Relaxed structures: IrGa2O6

Films of IrGa2O6 were cut with (001), (010) or (100) faces. Each has the bulk's composition, and bare surfaces. Indices refer to the conventional cell of the ordered crystal (Pnnm). The in-plane lattice was held at the bulk's, and all atoms relaxed.

IrGa2O6 (Pnnm), relaxed in r2SCAN+D3(BJ):
{"group": "Pnnm", "cell": {"a": 4.461, "b": 5.136, "c": 8.315}, "sites": [["Ga", "4e", 0, 0, 0.1878], ["Ir", "2c", 0, 0.5, 0], ["O", "4g", 0.2071, 0.1674, 0], ["O", "8h", 0.2323, 0.6663, 0.1634]]}

The (001) surface of IrGa2O6 (Pnnm), 12.5 Å film, relaxed in r2SCAN:
27
Lattice="4.4972 0 0 0 5.1467 0 0 0 24.4806" pbc="T T F"
O 3.575 1.622 6.65
O 0.922 3.525 6.65
Ga 0 0 6.841
Ir 0 2.573 8.01
O 1.03 0.907 8.142
O 3.467 4.239 8.142
O 3.485 1.7 9.412
O 1.013 3.447 9.412
Ga 0 0 9.691
Ga 2.249 2.573 10.63
O 1.216 0.861 10.889
O 3.281 4.286 10.889
Ir 2.249 0 12.24
O 3.159 1.716 12.24
O 1.338 3.431 12.24
O 1.216 0.861 13.591
O 3.281 4.286 13.591
Ga 2.249 2.573 13.85
Ga 0 0 14.79
O 3.485 1.7 15.068
O 1.013 3.447 15.068
O 1.03 0.907 16.339
O 3.467 4.239 16.339
Ir 0 2.573 16.471
Ga 0 0 17.639
O 3.575 1.622 17.83
O 0.922 3.525 17.83

The (001) surface of IrGa2O6 (Pnnm), 12.5 Å film, relaxed in PBEsol:
27
Lattice="4.508 0 0 0 5.1506 0 0 0 24.4806" pbc="T T F"
O 3.58 1.632 6.647
O 0.928 3.519 6.647
Ga 0 0 6.836
Ir 0 2.575 8.003
O 1.038 0.921 8.136
O 3.47 4.229 8.136
O 3.495 1.699 9.402
O 1.013 3.451 9.402
Ga 0 0 9.691
Ga 2.254 2.575 10.623
O 1.221 0.863 10.89
O 3.287 4.287 10.89
Ir 2.254 0 12.24
O 3.168 1.706 12.24
O 1.34 3.445 12.24
O 1.221 0.863 13.591
O 3.287 4.287 13.591
Ga 2.254 2.575 13.857
Ga 0 0 14.789
O 3.495 1.699 15.079
O 1.013 3.451 15.079
O 1.038 0.921 16.345
O 3.47 4.229 16.345
Ir 0 2.575 16.477
Ga 0 0 17.645
O 3.58 1.632 17.833
O 0.928 3.519 17.833

The (001) surface of IrGa2O6 (Pnnm), 12.5 Å film, relaxed in r2SCAN+D3(BJ):
27
Lattice="4.4609 0 0 0 5.1362 0 0 0 24.4806" pbc="T T F"
O 3.538 1.618 6.648
O 0.923 3.518 6.648
Ga 0 0 6.84
Ir 0 2.568 8.008
O 1.031 0.904 8.14
O 3.43 4.232 8.14
O 3.451 1.695 9.41
O 1.009 3.442 9.41
Ga 0 0 9.686
Ga 2.23 2.568 10.636
O 1.201 0.863 10.891
O 3.26 4.273 10.891
Ir 2.23 0 12.24
O 3.146 1.712 12.24
O 1.315 3.424 12.24
O 1.201 0.863 13.59
O 3.26 4.273 13.59
Ga 2.23 2.568 13.845
Ga 0 0 14.794
O 3.451 1.695 15.071
O 1.009 3.442 15.071
O 1.031 0.904 16.34
O 3.43 4.232 16.34
Ir 0 2.568 16.473
Ga 0 0 17.64
O 3.538 1.618 17.832
O 0.923 3.518 17.832

The (010) surface of IrGa2O6 (Pnnm), 10.3 Å film, relaxed in r2SCAN:
36
Lattice="8.3183 0 0 0 4.4972 0 0 0 22.4745" pbc="T T F"
O 0 0.273 6.527
O 2.802 1.163 6.504
O 5.517 1.163 6.504
Ir 4.159 2.104 7.278
Ga 1.555 0.084 7.471
Ga 6.764 0.084 7.471
O 2.781 3.283 8.113
O 5.537 3.283 8.113
O 0 3.481 8.505
O 1.349 1.107 9.118
O 6.969 1.107 9.118
O 4.159 1.409 9.051
Ga 2.57 2.389 9.879
Ga 5.748 2.389 9.879
Ir 0 0.057 10.036
O 4.159 3.258 10.773
O 1.387 3.547 10.873
O 6.931 3.547 10.873
O 2.772 1.299 11.601
O 5.546 1.299 11.601
O 0 1.009 11.701
Ir 4.159 2.305 12.438
Ga 1.589 0.141 12.595
Ga 6.73 0.141 12.595
O 2.81 3.356 13.357
O 5.508 3.356 13.357
O 0 3.657 13.424
O 4.159 1.233 13.97
O 1.378 1.035 14.362
O 6.94 1.035 14.362
Ga 2.605 2.332 15.003
Ga 5.714 2.332 15.003
Ir 0 4.352 15.197
O 4.159 2.521 15.948
O 1.357 3.412 15.97
O 6.961 3.412 15.97

The (010) surface of IrGa2O6 (Pnnm), 10.3 Å film, relaxed in PBEsol:
36
Lattice="8.3323 0 0 0 4.508 0 0 0 22.4745" pbc="T T F"
O 0 0.301 6.479
O 2.819 1.155 6.508
O 5.514 1.155 6.508
Ir 4.166 2.102 7.29
Ga 1.535 0.076 7.456
Ga 6.798 0.076 7.456
O 2.789 3.282 8.1
O 5.543 3.282 8.1
O 0 3.497 8.497
O 1.349 1.105 9.115
O 6.983 1.105 9.115
O 4.166 1.42 9.057
Ga 2.561 2.4 9.882
Ga 5.771 2.4 9.882
Ir 0 0.061 10.038
O 4.166 3.277 10.781
O 1.381 3.558 10.878
O 6.951 3.558 10.878
O 2.785 1.304 11.596
O 5.547 1.304 11.596
O 0 1.023 11.693
Ir 4.166 2.315 12.437
Ga 1.605 0.146 12.593
Ga 6.727 0.146 12.593
O 2.817 3.359 13.359
O 5.516 3.359 13.359
O 0 3.674 13.418
O 4.166 1.243 13.977
O 1.377 1.028 14.375
O 6.955 1.028 14.375
Ga 2.631 2.33 15.018
Ga 5.701 2.33 15.018
Ir 0 4.356 15.184
O 4.166 2.555 15.995
O 1.348 3.409 15.967
O 6.985 3.409 15.967

The (010) surface of IrGa2O6 (Pnnm), 10.3 Å film, relaxed in r2SCAN+D3(BJ):
36
Lattice="8.3146 0 0 0 4.4609 0 0 0 22.4745" pbc="T T F"
O 0 0.285 6.518
O 2.8 1.153 6.503
O 5.514 1.153 6.503
Ir 4.157 2.085 7.283
Ga 1.545 0.081 7.47
Ga 6.769 0.081 7.47
O 2.781 3.261 8.12
O 5.533 3.261 8.12
O 0 3.444 8.502
O 1.348 1.101 9.119
O 6.966 1.101 9.119
O 4.157 1.388 9.055
Ga 2.574 2.371 9.884
Ga 5.74 2.371 9.884
Ir 0 0.056 10.037
O 4.157 3.245 10.775
O 1.382 3.51 10.878
O 6.933 3.51 10.878
O 2.776 1.28 11.596
O 5.539 1.28 11.596
O 0 1.015 11.699
Ir 4.157 2.286 12.438
Ga 1.583 0.141 12.591
Ga 6.731 0.141 12.591
O 2.809 3.331 13.356
O 5.506 3.331 13.356
O 0 3.619 13.42
O 4.157 1.214 13.973
O 1.376 1.03 14.355
O 6.939 1.03 14.355
Ga 2.612 2.312 15.004
Ga 5.703 2.312 15.004
Ir 0 4.315 15.191
O 4.157 2.516 15.956
O 1.357 3.383 15.971
O 6.957 3.383 15.971

The (100) surface of IrGa2O6 (Pnnm), 9.0 Å film, relaxed in r2SCAN:
36
Lattice="5.1467 0 0 0 8.3183 0 0 0 21.8408" pbc="T T F"
O 4.178 2.811 6.581
O 1.686 4.159 6.629
O 4.178 5.507 6.581
Ir 5.068 4.159 7.443
Ga 2.599 2.718 7.784
Ga 2.599 5.6 7.784
O 0.862 2.772 8.532
O 0.862 5.547 8.532
O 3.441 1.33 8.735
O 3.502 4.159 8.652
O 3.441 6.988 8.735
O 0.887 0 8.873
Ir 2.582 0 9.836
Ga 0.02 1.561 9.751
Ga 0.02 6.758 9.751
O 4.317 0 10.711
O 1.753 1.381 10.837
O 1.753 6.938 10.837
O 4.327 2.778 11.004
O 4.327 5.54 11.004
O 1.744 4.159 11.13
Ir 0.009 4.159 12.005
Ga 2.594 2.598 12.09
Ga 2.594 5.72 12.09
O 3.46 4.159 12.967
O 0.867 2.829 13.106
O 0.867 5.489 13.106
O 0.928 0 13.189
O 3.435 1.387 13.309
O 3.435 6.931 13.309
Ga 0.025 1.441 14.057
Ga 0.025 6.877 14.057
Ir 2.495 0 14.398
O 4.26 0 15.212
O 1.604 1.348 15.26
O 1.604 6.97 15.26

The (100) surface of IrGa2O6 (Pnnm), 9.0 Å film, relaxed in PBEsol:
36
Lattice="5.1506 0 0 0 8.3323 0 0 0 21.8408" pbc="T T F"
O 4.185 2.819 6.57
O 1.676 4.166 6.616
O 4.185 5.514 6.57
Ir 5.075 4.166 7.444
Ga 2.605 2.723 7.775
Ga 2.605 5.61 7.775
O 0.858 2.782 8.522
O 0.858 5.551 8.522
O 3.445 1.33 8.731
O 3.516 4.166 8.653
O 3.445 7.003 8.731
O 0.896 0 8.872
Ir 2.584 0 9.827
Ga 0.02 1.569 9.755
Ga 0.02 6.763 9.755
O 4.305 0 10.71
O 1.751 1.381 10.832
O 1.751 6.951 10.832
O 4.326 2.785 11.009
O 4.326 5.547 11.009
O 1.73 4.166 11.131
Ir 0.009 4.166 12.014
Ga 2.595 2.597 12.086
Ga 2.595 5.735 12.086
O 3.471 4.166 12.969
O 0.87 2.837 13.11
O 0.87 5.496 13.11
O 0.941 0 13.188
O 3.434 1.384 13.319
O 3.434 6.948 13.319
Ga 0.029 1.444 14.066
Ga 0.029 6.889 14.066
Ir 2.5 0 14.397
O 4.252 0 15.225
O 1.61 1.347 15.27
O 1.61 6.985 15.27

The (100) surface of IrGa2O6 (Pnnm), 9.0 Å film, relaxed in r2SCAN+D3(BJ):
36
Lattice="5.1362 0 0 0 8.3146 0 0 0 21.8408" pbc="T T F"
O 4.172 2.809 6.594
O 1.686 4.157 6.641
O 4.172 5.506 6.594
Ir 5.059 4.157 7.457
Ga 2.594 2.717 7.796
Ga 2.594 5.598 7.796
O 0.861 2.772 8.545
O 0.861 5.543 8.545
O 3.435 1.328 8.741
O 3.494 4.157 8.667
O 3.435 6.986 8.741
O 0.883 0 8.876
Ir 2.575 0 9.84
Ga 0.019 1.557 9.758
Ga 0.019 6.757 9.758
O 4.308 0 10.719
O 1.746 1.38 10.84
O 1.746 6.935 10.84
O 4.314 2.777 11.001
O 4.314 5.537 11.001
O 1.74 4.157 11.121
Ir 0.007 4.157 12
Ga 2.588 2.6 12.083
Ga 2.588 5.715 12.083
O 3.452 4.157 12.965
O 0.866 2.829 13.1
O 0.866 5.485 13.1
O 0.926 0 13.174
O 3.429 1.386 13.295
O 3.429 6.929 13.295
Ga 0.026 1.441 14.045
Ga 0.026 6.874 14.045
Ir 2.491 0 14.384
O 4.254 0 15.199
O 1.603 1.349 15.247
O 1.603 6.966 15.247
